Relaxed structures: CoNi3Cu2

In CoNi3Cu2, every Cu atom was replaced by Al or Ag. Each began in the structure of CoNi3Cu2, and the atoms and the lattice relaxed within its symmetry.

CoNi3Cu2 (P2/m), spin-polarized, relaxed in PBEsol:
{"group": "P2/m", "cell": {"a": 4.277, "b": 2.471, "c": 6.055, "beta": 90.42}, "sites": [["Co", "1e", 0.5, 0.5, 0], ["Cu", "2n", 0.1633, 0.5, 0.3346], ["Ni", "1a", 0, 0, 0], ["Ni", "2m", 0.3412, 0, 0.6722]]}

CoNi3Cu2 (P2/m), spin-polarized, relaxed in HSE06 (doubtful):
{"group": "P2/m", "cell": {"a": 4.43, "b": 2.575, "c": 6.252, "beta": 91.59}, "sites": [["Co", "1e", 0.5, 0.5, 0], ["Cu", "2n", 0.1696, 0.5, 0.334], ["Ni", "1a", 0, 0, 0], ["Ni", "2m", 0.3295, 0, 0.669]]}

CoNi3Al2 (P2/m), spin-polarized, relaxed in HSE06 (doubtful):
{"group": "P2/m", "cell": {"a": 4.134, "b": 2.749, "c": 6.285, "beta": 100.14}, "sites": [["Al", "2n", 0.199, 0.5, 0.3277], ["Co", "1e", 0.5, 0.5, 0], ["Ni", "1a", 0, 0, 0], ["Ni", "2m", 0.2925, 0, 0.6572]]}

CoNi3Ag2 (P2/m), spin-polarized, relaxed in PBEsol:
{"group": "P2/m", "cell": {"a": 4.424, "b": 2.629, "c": 6.515, "beta": 96.94}, "sites": [["Ag", "2n", 0.2129, 0.5, 0.3488], ["Co", "1e", 0.5, 0.5, 0], ["Ni", "1a", 0, 0, 0], ["Ni", "2m", 0.2992, 0, 0.7089]]}

CoNi3Ag2 (P2/m), held on the lattice of CoNi3Cu2, spin-polarized, relaxed in r2SCAN:
{"group": "P2/m", "cell": {"a": 4.287, "b": 2.488, "c": 6.112, "beta": 91.51}, "sites": [["Ag", "2n", 0.189, 0.5, 0.3401], ["Co", "1e", 0.5, 0.5, 0], ["Ni", "1a", 0, 0, 0], ["Ni", "2m", 0.3203, 0, 0.6949]]}

CoNi3Ag2 (P2/m), held on the lattice of CoNi3Cu2, spin-polarized, relaxed in PBEsol:
{"group": "P2/m", "cell": {"a": 4.277, "b": 2.471, "c": 6.055, "beta": 90.42}, "sites": [["Ag", "2n", 0.1851, 0.5, 0.3376], ["Co", "1e", 0.5, 0.5, 0], ["Ni", "1a", 0, 0, 0], ["Ni", "2m", 0.3238, 0, 0.6915]]}

CoNi3Ag2 (P2/m), held on the lattice of CoNi3Cu2, spin-polarized, relaxed in HSE06 (doubtful):
{"group": "P2/m", "cell": {"a": 4.429, "b": 2.576, "c": 6.251, "beta": 91.62}, "sites": [["Ag", "2n", 0.1926, 0.5, 0.3405], ["Co", "1e", 0.5, 0.5, 0], ["Ni", "1a", 0, 0, 0], ["Ni", "2m", 0.3141, 0, 0.6937]]}
